Crystal record: FeCuTi4Si4 (Cm)

FeCuTi4Si4 was built from FeTi2Si2 (C2/m) by replacing 50% of the Fe by Cu in an ordered pattern.

How was it computed?
r2SCAN: meta-GGA DFT (VASP), gave the structure
PBEsol: plane-wave DFT (GPAW), relaxed for itself
PET-OMat-S: machine-learned potential, relaxed for itself

Computing times, on virtual CPUs of a shared Intel Xeon server
Method | k-points | One run
r2SCAN (VASP) | 9×9×4 | not given
r2SCAN (GPAW) | 9×9×4 | 6.3 min on 8 CPUs
PBEsol (GPAW) | 9×9×4 | 2.9 min on 8 CPUs
PET-OMat-S | n/a | under 1 s on 1 CPU
One run is the wall time to compute the 10-atom cell from scratch, at fixed geometry with those k-points, plus any analysis of its bands, orbitals and charges, which differs between methods.

The properties listed below are for a state with no moment on Fe. The density of states is a broadened average over interpolated bands, and can be 20% or more from the value at the Fermi level itself.

Where are the atoms?
{"space_group": "Cm (No. 8)", "abc_angstrom": [9.487, 3.739, 8.961], "angles": [90, 117.97, 90], "sites": [["Si", "2a", 0.6467, 0, 0.5822], ["Si", "2a", 0.3656, 0, 0.4263], ["Si", "2a", 0.5189, 0, 0.8812], ["Si", "2a", 0.471, 0, 0.1177], ["Ti", "2a", 0.997, 0, 0.6765], ["Ti", "2a", 0.0026, 0, 0.3329], ["Ti", "2a", 0.8119, 0, 0.9], ["Ti", "2a", 0.1843, 0, 0.096], ["Cu", "2a", 0.7182, 0, 0.3589], ["Fe", "2a", 0.2838, 0, 0.6283]]}

What does the calculation predict?
Property | r2SCAN | PBEsol | PET-OMat-S
Formation energy (eV/atom) | −0.614 | −0.701 | −0.635
Volume per atom (Å³) | 14.04 | 13.89 | 14.23
Bulk modulus (GPa) | n/a | n/a | 151
Density of states within 0.4 eV of E_F (states/eV per atom) | 0.62 | 0.68 | n/a

It has no band gap in r2SCAN, and the states at the Fermi level are mainly Ti d and Fe d.

What is known of its stability?
At 0 K, PET-OMat-S finds it unstable, with imaginary vibration in a supercell of 80 atoms (down to 71i cm⁻¹). Its r2SCAN energy of mixing from FeTi2Si2 and CuTi2Si2 in the C2/m structure is +25 meV/atom.